Computed properties of W2Ir4CuNi (P4/nmm)

W2Ir4CuNi was derived from WRh2Cu (I4/mmm) by making a 2 + 2 superlattice of Cu and Ni (001) planes, then replacing Rh by Ir.

We optimised the atoms and lattice with plane-wave r2SCAN in VASP, keeping the symmetry. For comparison we relaxed it with the machine-learned potential MACE-MPA-0.

Computing times, on virtual CPUs of a shared Intel Xeon server
Method | k-points | One run
r2SCAN (VASP) | 9×9×2 | not given
r2SCAN (GPAW) | 9×9×2 | 13 min on 8 CPUs
MACE-MPA-0 | n/a | under 1 s on 1 CPU
One run is the wall time to compute the 16-atom cell from scratch, at fixed geometry with those k-points, plus any analysis of its bands, orbitals and charges, which differs between methods.

The properties listed below are for a state with no moment on Ni. The density of states is a broadened average over interpolated bands, and can be 20% or more from the value at the Fermi level itself.

The crystal is tetragonal, P4/nmm (No. 129, origin choice 1), with a = 3.892 Å, c = 14.694 Å. Its sites are Ni 2c (1/2, 0, 0.3753); Cu 2c (0, 1/2, 0.1256); Ir 2b (0, 0, 1/2), 2a (0, 0, 0), 4f (0, 0, 0.2508); W 2c (0, 1/2, 0.3754), 2c (1/2, 0, 0.1255).

Property | Method and value
Formation energy (eV/atom) | r2SCAN gives −0.220, MACE-MPA-0 gives −0.200
Volume per atom (Å³) | r2SCAN gives 13.91, MACE-MPA-0 gives 14.07
Bulk modulus (GPa) | MACE-MPA-0 gives 318
Density of states within 0.4 eV of E_F (states/eV per atom) | r2SCAN gives 0.63

It has no band gap in r2SCAN, and the states at the Fermi level are mainly Ir d and Ni d.

At 0 K, MACE-MPA-0 finds no imaginary vibration in a supercell of 64 atoms.